Relaxed structures: Y3ZrIr8

In Y3ZrIr8, one Y atom in 9 (next to 12 Ir, 1 Y and 3 Zr) was replaced by Ca, Sc or Hf. All runs used one cell of 36 atoms, in which the atoms and the lattice relaxed.

Y3ZrIr8 (Cm), relaxed in PBEsol:
{"group": "Cm", "cell": {"a": 9.13, "b": 5.271, "c": 9.133, "beta": 109.47}, "sites": [["Ir", "2a", 0.1871, 0.5, 0.0617], ["Ir", "2a", 0.1872, 0, 0.5619], ["Ir", "2a", 0.4369, 0.5, 0.308], ["Ir", "2a", 0.4377, 0, 0.8154], ["Ir", "4b", 0.1855, 0.2486, 0.308], ["Ir", "4b", 0.189, 0.2488, 0.8156], ["Y", "2a", 0.3746, 0.5, 0.6239], ["Y", "2a", 0.4995, 0, 0.4985], ["Y", "2a", 0.4999, 0.5, 0.9998], ["Zr", "2a", 0.3751, 0, 0.1251]]}

Ca substituting for Y (next to 12 Ir, 1 Y and 3 Zr) in Y3ZrIr8 (Cm), 1 in 9, relaxed in PBEsol:
36
Lattice="7.9063 4.565 -0.0004 0 9.13 -0.0007 0 -3.044 8.6053" pbc="T T T"
Y 2.635 4.565 0.003
Y 5.271 9.13 0.003
Ir 2.645 1.527 0.531
Ir 0 6.078 0.531
Ir 5.261 6.092 0.531
Zr 0 3.004 1.058
Zr 5.305 3.063 1.059
Zr 2.601 7.628 1.059
Ir 1.315 0.749 2.657
Ir 2.628 3.051 2.652
Ir 1.328 5.329 2.653
Ir 3.95 5.313 2.651
Ir 6.601 5.33 2.656
Ir 5.259 7.616 2.651
Ir 3.966 9.895 2.651
Ir 6.589 9.877 2.653
Ir 7.897 12.178 2.661
Y 0 3.047 4.285
Y 5.271 3.041 4.285
Y 2.635 7.606 4.285
Ir 0 -0.004 4.838
Ir 2.631 4.567 4.834
Ir 5.275 9.133 4.834
Y 2.633 1.52 5.371
Y 0 6.089 5.406
Y 5.273 6.085 5.371
Ir 1.321 -0.75 7.016
Ir 5.259 1.517 7.016
Ir 1.326 3.796 7.015
Ir 3.944 3.81 7.015
Ir 6.587 3.813 7.016
Ir 2.645 6.082 7.015
Ir 7.905 6.075 7.018
Ir 3.963 8.373 7.015
Ir 6.581 8.363 7.014
Ca 0 6.086 8.594

Sc substituting for Y (next to 12 Ir, 1 Y and 3 Zr) in Y3ZrIr8 (Cm), 1 in 9, relaxed in PBEsol:
36
Lattice="7.8927 4.5569 -0.0004 0 9.1139 -0.0007 0 -3.0386 8.5965" pbc="T T T"
Sc 0 -0.001 0.002
Y 2.631 4.557 0.007
Y 5.261 9.114 0.006
Ir 2.604 1.5 0.531
Ir 0.001 6.086 0.53
Ir 5.29 6.057 0.53
Zr 0 2.986 1.052
Zr 5.306 3.065 1.054
Zr 2.587 7.621 1.054
Ir 1.304 0.741 2.628
Ir 2.621 3.046 2.647
Ir 6.6 5.318 2.628
Ir 5.248 7.603 2.646
Ir 7.881 12.172 2.612
Ir 1.326 5.326 2.655
Ir 3.946 5.307 2.651
Ir 3.958 9.884 2.652
Ir 6.579 9.862 2.653
Y 0 3.042 4.278
Y 5.267 3.036 4.278
Y 2.626 7.592 4.278
Ir 0.001 -0.004 4.826
Ir 2.635 4.549 4.833
Ir 5.258 9.106 4.832
Y 2.631 1.519 5.368
Y 0 6.076 5.395
Y 5.262 6.076 5.367
Ir 1.297 -0.768 7.025
Ir 5.279 1.511 7.019
Ir 1.314 3.822 7.028
Ir 3.944 3.802 7.014
Ir 6.597 3.785 7.024
Ir 2.609 6.068 7.019
Ir 7.89 6.074 6.997
Ir 3.95 8.355 7.013
Ir 6.58 8.383 7.029

Sc substituting for Y (next to 12 Ir, 1 Y and 3 Zr) in Y3ZrIr8 (Cm), 1 in 9, relaxed in r2SCAN:
36
Lattice="7.9373 4.5825 -0.0002 0.0001 9.1648 -0.0001 -0.0002 -3.055 8.6449" pbc="T T T"
Sc 0 -0.001 0.001
Y 2.647 4.582 0.009
Y 5.29 9.165 0.009
Ir 2.611 1.486 0.534
Ir 5.322 6.068 0.534
Ir 7.935 10.671 0.531
Zr 0 2.999 1.06
Zr 5.34 3.084 1.062
Zr 2.597 7.665 1.062
Ir 2.619 3.068 2.644
Ir 6.648 5.369 2.648
Ir 5.26 7.651 2.643
Ir 7.908 12.248 2.598
Ir 1.32 0.735 2.651
Ir 3.977 5.328 2.674
Ir 1.343 5.379 2.676
Ir 6.625 9.91 2.678
Ir 3.991 9.962 2.671
Y 0 3.061 4.301
Y 5.296 3.053 4.302
Y 2.641 7.636 4.302
Ir 2.649 4.558 4.861
Ir 7.935 4.558 4.851
Ir 5.286 9.14 4.86
Y 2.646 1.528 5.398
Y 0 6.111 5.427
Y 5.292 6.111 5.398
Ir 5.305 1.527 7.043
Ir 2.618 6.109 7.044
Ir 7.931 6.115 7.015
Ir 1.307 -0.761 7.074
Ir 1.324 3.849 7.084
Ir 3.969 3.835 7.065
Ir 6.639 3.808 7.078
Ir 3.977 8.405 7.067
Ir 6.622 8.445 7.081

Hf substituting for Y (next to 12 Ir, 1 Y and 3 Zr) in Y3ZrIr8 (Cm), 1 in 9, relaxed in PBEsol:
36
Lattice="7.8922 4.5566 -0.0005 0 9.1133 -0.0008 -0.0001 -3.0385 8.6005" pbc="T T T"
Hf 0 0 0.016
Y 2.632 4.556 0.001
Y 5.26 9.113 0
Ir 2.588 1.478 0.531
Ir 5.305 6.034 0.53
Ir 0 6.068 0.529
Zr 0 3.014 1.065
Zr 5.283 3.05 1.064
Zr 2.61 7.607 1.064
Ir 1.299 0.749 2.628
Ir 2.625 3.049 2.636
Ir 6.598 5.315 2.628
Ir 5.257 7.606 2.635
Ir 7.887 12.179 2.579
Ir 1.325 5.325 2.661
Ir 3.942 5.316 2.656
Ir 3.954 9.881 2.656
Ir 6.571 9.873 2.66
Y 0 3.038 4.284
Y 5.267 3.038 4.283
Y 2.625 7.595 4.283
Ir 0 -0.015 4.824
Ir 2.64 4.534 4.836
Ir 5.253 9.091 4.835
Y 2.633 1.52 5.369
Y 0 6.074 5.372
Y 5.259 6.077 5.368
Ir 1.288 -0.772 7.038
Ir 5.29 1.515 7.01
Ir 1.31 3.843 7.046
Ir 3.944 3.805 7.028
Ir 6.605 3.783 7.037
Ir 2.599 6.072 7.01
Ir 7.891 6.08 6.981
Ir 3.949 8.36 7.027
Ir 6.583 8.401 7.047
